Relaxed structures: Zr2Pt3S3Se7

The amount of As in Zr2Pt3S3Se7 was varied, by putting it in place of one Se atom (site 7 of 7) in cells of 45 and 15 atoms. In each cell the atoms and the lattice relaxed.

As substituting for Se (site 7 of 7) in Zr2Pt3S3Se7 (P3m1), 4.76% As, relaxed in r2SCAN+D3(BJ) (VASP):
{"group": "P31m", "cell": {"a": 6.418, "c": 27.257}, "sites": [["As", "1a", 0, 0, 0.1538], ["Pt", "3c", 0, 0.3326, 0.1998], ["Pt", "3c", 0, 0.3335, 0.0178], ["Pt", "3c", 0, 0.3337, 0.3786], ["S", "1a", 0, 0, 0.3361], ["S", "1a", 0, 0, 0.5326], ["S", "1a", 0, 0, 0.9746], ["S", "2b", "1/3", "2/3", 0.3361], ["S", "2b", "1/3", "2/3", 0.5325], ["S", "2b", "1/3", "2/3", 0.9748], ["Se", "1a", 0, 0, 0.7546], ["Se", "2b", "1/3", "2/3", 0.1525], ["Se", "2b", "1/3", "2/3", 0.7546], ["Se", "3c", 0, 0.6666, 0.6438], ["Se", "3c", 0, 0.6667, 0.8723], ["Se", "3c", 0, 0.6676, 0.4262], ["Se", "3c", 0, 0.6693, 0.0646], ["Se", "3c", 0, 0.6752, 0.2481], ["Zr", "3c", 0, 0.3333, 0.5843], ["Zr", "3c", 0, 0.3333, 0.8135]]}

As substituting for Se (site 7 of 7) in Zr2Pt3S3Se7 (P3m1), 4.76% As, relaxed in PBE+D3(BJ) (VASP):
{"group": "P31m", "cell": {"a": 6.407, "c": 26.341}, "sites": [["As", "1a", 0, 0, 0.152], ["Pt", "3c", 0, 0.3328, 0.2008], ["Pt", "3c", 0, 0.3336, 0.0174], ["Pt", "3c", 0, 0.3339, 0.3783], ["S", "1a", 0, 0, 0.3341], ["S", "1a", 0, 0, 0.5291], ["S", "1a", 0, 0, 0.9728], ["S", "2b", "1/3", "2/3", 0.3342], ["S", "2b", "1/3", "2/3", 0.5291], ["S", "2b", "1/3", "2/3", 0.9731], ["Se", "1a", 0, 0, 0.7525], ["Se", "2b", "1/3", "2/3", 0.1514], ["Se", "2b", "1/3", "2/3", 0.7525], ["Se", "3c", 0, 0.6666, 0.6453], ["Se", "3c", 0, 0.6668, 0.8754], ["Se", "3c", 0, 0.6678, 0.4278], ["Se", "3c", 0, 0.6697, 0.0664], ["Se", "3c", 0, 0.6744, 0.2512], ["Zr", "3c", 0, 0.3333, 0.5832], ["Zr", "3c", 0, 0.3333, 0.8139]]}

As substituting for Se (site 7 of 7) in Zr2Pt3S3Se7 (P3m1), 14.3% As, relaxed in r2SCAN+D3(BJ) (VASP):
15
Lattice="3.7035 0 0 -1.8518 -3.2074 0 0 0 -27.0678" pbc="T T T"
S 1.852 -1.069 -26.436
Se 0 -2.138 -23.65
Zr 0 0 -22.048
Se 1.852 -1.069 -20.443
Se 0 -2.138 -17.422
Zr 0 0 -15.8
S 1.852 -1.069 -14.387
Se 0 -2.138 -11.487
Pt 0 0 -10.193
S 1.852 -1.069 -9.029
Se 0 -2.138 -6.713
Pt 0 0 -5.371
As 1.852 -1.069 -4.138
Se 0 -2.138 -1.829
Pt 0 0 -0.529

As substituting for Se (site 7 of 7) in Zr2Pt3S3Se7 (P3m1), 14.3% As, relaxed in PBE+D3(BJ) (VASP):
15
Lattice="3.6915 0 0 -1.8457 -3.1969 0 0 0 -26.3109" pbc="T T T"
S 1.846 -1.066 -25.62
Se 0 -2.131 -23.051
Zr 0 0 -21.428
Se 1.846 -1.066 -19.808
Se 0 -2.131 -16.982
Zr 0 0 -15.343
S 1.846 -1.066 -13.916
Se 0 -2.131 -11.244
Pt 0 0 -9.939
S 1.846 -1.066 -8.769
Se 0 -2.131 -6.602
Pt 0 0 -5.245
As 1.846 -1.066 -3.972
Se 0 -2.131 -1.789
Pt 0 0 -0.469
